Crystal record: PbZr3C2Ge2 (Cmm2)

PbZr3C2Ge2 was modelled from SnSi3C2Ge2 (Cmm2; itself made from SiGe by substitution) by replacing Sn by Pb, then replacing Si by Zr.

r2SCAN: meta-GGA DFT (VASP), gave the structure
PBE: plane-wave DFT (VASP), relaxed for itself
PET-MAD-S 1.6: machine-learned potential, relaxed for itself
PBEsol: plane-wave DFT (GPAW), at the r2SCAN geometry

Computing times, on virtual CPUs of a shared server
Method | k-points | One run
r2SCAN (VASP) | 8×8×7 | not given
r2SCAN (GPAW) | 8×8×7 | 4.3 min on 8 CPUs
PBE (VASP) | 8×8×7 | not given
PBEsol (GPAW) | 8×8×7 | 2.8 min on 4 CPUs
PET-MAD-S 1.6 | n/a | under 1 s on 1 CPU
One run is the wall time to compute the 8-atom cell from scratch, at fixed geometry with those k-points, plus any analysis of its bands, orbitals and charges, which differs between methods.

A machine-learned potential finds that this structure, once disturbed, distorts and gains at least 189 meV per atom. The density of states is a broadened average over interpolated bands, and can be 20% or more from the value at the Fermi level itself. The formation energy's elemental references include diamond-cubic C.

The crystal is orthorhombic (Cmm2). Its primitive cell in POSCAR format:
PbZr3C2Ge2
1.0
0 3.4482 4.2929
0 3.4482 -4.2929
-6.0127 0 0
C Zr Ge Pb
2 3 2 1
Direct
0.3023 0.6977 0.7495
0.6977 0.3023 0.7495
0 0.5 0.9401
0.5 0.5 0.5439
0.5 0 0.9401
0.1822 0.1822 0.2172
0.8178 0.8178 0.2172
0 0 0.6424

At 0 K, PET-MAD-S 1.6 finds almost no stiffness against one strain. In r2SCAN it is unstable against its elements.

Property | r2SCAN | PBE | PET-MAD-S 1.6 | PBEsol
Formation energy (eV/atom) | 0.042 | 0.131 | −0.008 | n/a
Volume per atom (Å³) | 22.25 | 22.60 | 21.89 | n/a
Density of states at E_F (states/eV per atom) | 0.51 | 0.59 | n/a | 0.58

It has no band gap in r2SCAN, and the states at the Fermi level are mainly Zr d and Ge p.